Relaxed structures: Mg3La3Pt2Pd

Films of Mg3La3Pt2Pd with (10-10) faces were cut to different thicknesses. Each has the bulk's composition, and bare surfaces. Indices refer to the conventional cell of the ordered crystal (P-62m). The in-plane lattice was held at the bulk's, and all atoms relaxed.

Mg3La3Pt2Pd (P-62m), relaxed in r2SCAN+SOC:
{"group": "P-62m", "cell": {"a": 7.693, "c": 4.15}, "sites": [["La", "3f", 0, 0.42, 0], ["Mg", "3g", 0, 0.7644, 0.5], ["Pd", "1a", 0, 0, 0], ["Pt", "2d", "1/3", "2/3", 0.5]]}

The (10-10) surface of Mg3La3Pt2Pd (P-62m), 6.6 Å film, relaxed in r2SCAN:
9
Lattice="4.1419 0 0 0 7.7104 0 0 0 18.5077" pbc="T T F"
La 0 1.979 6.58
Pt 2.071 0.136 7.297
Mg 2.071 4.874 7.546
Mg 2.071 2.11 9.254
Pd 0 3.819 9.254
La 0 7.078 9.254
Mg 2.071 4.874 10.962
Pt 2.071 0.136 11.211
La 0 1.979 11.928

The (10-10) surface of Mg3La3Pt2Pd (P-62m), 6.6 Å film, relaxed in PBEsol:
9
Lattice="4.1114 0 0 0 7.6036 0 0 0 18.5077" pbc="T T F"
La 0 1.954 6.615
Pt 2.056 0.127 7.308
Mg 2.056 4.819 7.539
Mg 2.056 2.072 9.254
Pd 0 3.772 9.254
La 0 6.969 9.254
Mg 2.056 4.819 10.969
Pt 2.056 0.127 11.199
La 0 1.954 11.892

The (10-10) surface of Mg3La3Pt2Pd (P-62m), 6.6 Å film, relaxed in r2SCAN+SOC:
9
Lattice="4.1503 0 0 0 7.6932 0 0 0 18.5077" pbc="T T F"
La 0 1.963 6.578
Pt 2.075 0.134 7.3
Mg 2.075 4.874 7.542
Mg 2.075 2.107 9.254
Pd 0 3.817 9.254
La 0 7.062 9.254
Mg 2.075 4.874 10.965
Pt 2.075 0.134 11.208
La 0 1.963 11.93

The (10-10) surface of Mg3La3Pt2Pd (P-62m), 13.2 Å film, relaxed in r2SCAN:
18
Lattice="4.1419 0 0 0 7.7104 0 0 0 25.0927" pbc="T T F"
La 0 1.914 6.522
Pt 2.071 0.098 7.315
Mg 2.071 4.938 7.472
Pd 0 3.829 9.059
Mg 2.071 2.116 9.171
La 0 7.144 9.318
Mg 2.071 4.767 10.72
Pt 2.071 7.65 11.516
La 0 2.24 11.975
La 0 6.095 13.117
Pt 2.071 3.795 13.576
Mg 2.071 0.912 14.373
La 0 3.288 15.775
Mg 2.071 5.971 15.922
Pd 0 7.684 16.033
Mg 2.071 1.082 17.621
Pt 2.071 3.954 17.777
La 0 5.769 18.571

The (10-10) surface of Mg3La3Pt2Pd (P-62m), 13.2 Å film, relaxed in PBEsol:
18
Lattice="4.1114 0 0 0 7.6036 0 0 0 25.0927" pbc="T T F"
La 0 1.903 6.621
Pt 2.056 0.095 7.37
Mg 2.056 4.867 7.521
Pd 0 3.772 9.108
Mg 2.056 2.05 9.259
La 0 7.025 9.353
Mg 2.056 4.711 10.764
Pt 2.056 7.569 11.517
La 0 2.223 11.987
La 0 6.025 13.106
Pt 2.056 3.767 13.576
Mg 2.056 0.909 14.329
La 0 3.224 15.74
Mg 2.056 5.852 15.834
Pd 0 7.574 15.984
Mg 2.056 1.065 17.572
Pt 2.056 3.897 17.722
La 0 5.704 18.472

The (10-10) surface of Mg3La3Pt2Pd (P-62m), 13.2 Å film, relaxed in r2SCAN+SOC:
18
Lattice="4.1503 0 0 0 7.6932 0 0 0 25.0927" pbc="T T F"
La 0 1.883 6.519
Pt 2.075 0.096 7.324
Mg 2.075 4.932 7.481
Pd 0 3.829 9.072
Mg 2.075 2.111 9.173
La 0 7.127 9.324
Mg 2.075 4.762 10.733
Pt 2.075 7.641 11.515
La 0 2.238 11.98
La 0 6.085 13.112
Pt 2.075 3.795 13.578
Mg 2.075 0.915 14.36
La 0 3.281 15.768
Mg 2.075 5.958 15.92
Pd 0 7.676 16.021
Mg 2.075 1.085 17.612
Pt 2.075 3.943 17.769
La 0 5.729 18.574

The (10-10) surface of Mg3La3Pt2Pd (P-62m), 19.8 Å film, relaxed in r2SCAN:
27
Lattice="4.1419 0 0 0 7.7104 0 0 0 31.6777" pbc="T T F"
La 0 1.909 6.473
Pt 2.071 0.097 7.267
Mg 2.071 4.928 7.407
Pd 0 3.827 9.004
Mg 2.071 2.107 9.138
La 0 7.129 9.259
Mg 2.071 4.759 10.658
Pt 2.071 7.672 11.456
La 0 2.261 11.95
La 0 6.089 13.04
Pt 2.071 3.842 13.611
Mg 2.071 0.917 14.267
Pd 0 -0.001 15.839
La 0 3.25 15.839
Mg 2.071 5.91 15.839
Mg 2.071 0.917 17.41
Pt 2.071 3.842 18.067
La 0 6.089 18.638
La 0 2.261 19.727
Pt 2.071 7.672 20.222
Mg 2.071 4.759 21.019
La 0 7.129 22.419
Mg 2.071 2.107 22.54
Pd 0 3.827 22.673
Mg 2.071 4.928 24.27
Pt 2.071 0.097 24.411
La 0 1.909 25.205

The (10-10) surface of Mg3La3Pt2Pd (P-62m), 19.8 Å film, relaxed in PBEsol:
27
Lattice="4.1114 0 0 0 7.6036 0 0 0 31.6777" pbc="T T F"
La 0 1.891 6.615
Pt 2.056 0.09 7.372
Mg 2.056 4.856 7.505
Pd 0 3.771 9.102
Mg 2.056 2.044 9.268
La 0 7.006 9.344
Mg 2.056 4.7 10.763
Pt 2.056 7.58 11.507
La 0 2.237 12.006
La 0 6.022 13.09
Pt 2.056 3.801 13.639
Mg 2.056 0.921 14.276
Pd 0 0.002 15.839
La 0 3.2 15.839
Mg 2.056 5.806 15.839
Mg 2.056 0.921 17.402
Pt 2.056 3.801 18.039
La 0 6.022 18.588
La 0 2.237 19.672
Pt 2.056 7.58 20.171
Mg 2.056 4.7 20.915
La 0 7.006 22.334
Mg 2.056 2.044 22.41
Pd 0 3.771 22.576
Mg 2.056 4.856 24.173
Pt 2.056 0.09 24.306
La 0 1.891 25.062

The (10-10) surface of Mg3La3Pt2Pd (P-62m), 19.8 Å film, relaxed in r2SCAN+SOC:
27
Lattice="4.1503 0 0 0 7.6932 0 0 0 31.6777" pbc="T T F"
La 0 1.879 6.482
Pt 2.075 0.093 7.289
Mg 2.075 4.923 7.429
Pd 0 3.826 9.03
Mg 2.075 2.103 9.148
La 0 7.113 9.279
Mg 2.075 4.753 10.683
Pt 2.075 7.661 11.468
La 0 2.258 11.962
La 0 6.076 13.047
Pt 2.075 3.836 13.618
Mg 2.075 0.919 14.267
La 0 3.244 15.839
Mg 2.075 5.888 15.839
Pd 0 7.692 15.839
Mg 2.075 0.919 17.411
Pt 2.075 3.836 18.06
La 0 6.076 18.631
La 0 2.258 19.716
Pt 2.075 7.661 20.21
Mg 2.075 4.753 20.994
La 0 7.113 22.399
Mg 2.075 2.103 22.53
Pd 0 3.826 22.648
Mg 2.075 4.923 24.248
Pt 2.075 0.093 24.389
La 0 1.879 25.196
